Relaxed structures: RbScTe2

One point defect at a time was put into RbScTe2: Rb vacancy; Te vacancy (site 1 of 2); Rb interstitial. The perfect cell has 28 atoms. Its lattice was held, and the atoms relaxed.

RbScTe2 (R3m), relaxed in r2SCAN (VASP):
{"group": "R3m", "cell": {"a": 4.323, "c": 25.587}, "sites": [["Rb", "3a", 0, 0, 0], ["Sc", "3a", 0, 0, 0.8319], ["Te", "3a", 0, 0, 0.2286], ["Te", "3a", 0, 0, 0.4356]]}

RbScTe2 (R3m), relaxed in PBEsol (GPAW):
{"group": "R3m", "cell": {"a": 4.244, "c": 25.254}, "sites": [["Rb", "3a", 0, 0, 0], ["Sc", "3a", 0, 0, 0.8318], ["Te", "3a", 0, 0, 0.229], ["Te", "3a", 0, 0, 0.4352]]}

A neutral Rb vacancy in RbScTe2 (R3m), 28-atom cell, relaxed in r2SCAN (VASP):
{"group": "R3", "cell": {"a": 11.438, "c": 25.587}, "sites": [["Rb", "9b", 0.0562, 0.251, 0.6667], ["Rb", "9b", 0.1394, 0.7228, 0.9999], ["Sc", "3a", 0, 0, 0.1676], ["Sc", "9b", 0.0485, 0.2383, 0.8344], ["Sc", "9b", 0.1399, 0.7121, 0.1688], ["Te", "3a", 0, 0, 0.5655], ["Te", "3a", 0, 0, 0.7696], ["Te", "9b", 0.0472, 0.2367, 0.4381], ["Te", "9b", 0.0488, 0.2385, 0.2314], ["Te", "9b", 0.1439, 0.7136, 0.7722], ["Te", "9b", 0.1465, 0.714, 0.5635]]}

A neutral Rb vacancy in RbScTe2 (R3m), 28-atom cell, relaxed in PBEsol (GPAW):
{"group": "R3", "cell": {"a": 11.229, "c": 25.254}, "sites": [["Rb", "9b", 0.0556, 0.806, 0.6668], ["Rb", "9b", 0.1387, 0.4161, 0], ["Sc", "3a", 0, 0, 0.8321], ["Sc", "9b", 0.0451, 0.8062, 0.4978], ["Sc", "9b", 0.1434, 0.4281, 0.8324], ["Te", "3a", 0, 0, 0.2308], ["Te", "3a", 0, 0, 0.4342], ["Te", "9b", 0.0466, 0.8108, 0.895], ["Te", "9b", 0.0473, 0.814, 0.1027], ["Te", "9b", 0.1435, 0.4281, 0.4349], ["Te", "9b", 0.1438, 0.4304, 0.2289]]}

A neutral Rb interstitial in RbScTe2 (R3m), 28-atom cell, relaxed in r2SCAN (VASP):
{"group": "R3", "cell": {"a": 11.438, "c": 25.587}, "sites": [["Rb", "3a", 0, 0, 0.1438], ["Rb", "3a", 0, 0, 0.4857], ["Rb", "9b", 0.0441, 0.2349, 0.811], ["Rb", "9b", 0.0972, 0.7226, 0.1432], ["Sc", "3a", 0, 0, 0.3167], ["Sc", "9b", 0.0507, 0.24, 0.9784], ["Sc", "9b", 0.1439, 0.7147, 0.3123], ["Te", "3a", 0, 0, 0.7085], ["Te", "3a", 0, 0, 0.9143], ["Te", "9b", 0.0467, 0.2389, 0.5805], ["Te", "9b", 0.0483, 0.2383, 0.3793], ["Te", "9b", 0.1493, 0.7159, 0.918], ["Te", "9b", 0.1504, 0.7216, 0.7061]]}

A neutral Rb interstitial in RbScTe2 (R3m), 28-atom cell, relaxed in PBEsol (GPAW):
{"group": "R3", "cell": {"a": 11.229, "c": 25.254}, "sites": [["Rb", "3a", 0, 0, 0.3705], ["Rb", "3a", 0, 0, 0.7138], ["Rb", "9b", 0.0407, 0.6101, 0.0476], ["Rb", "9b", 0.1427, 0.432, 0.7127], ["Sc", "3a", 0, 0, 0.54], ["Sc", "9b", 0.0484, 0.8108, 0.2116], ["Sc", "9b", 0.1442, 0.4257, 0.5454], ["Te", "3a", 0, 0, 0.1483], ["Te", "3a", 0, 0, 0.9429], ["Te", "9b", 0.0485, 0.8163, 0.6063], ["Te", "9b", 0.0557, 0.8175, 0.8175], ["Te", "9b", 0.1408, 0.427, 0.9435], ["Te", "9b", 0.143, 0.428, 0.144]]}
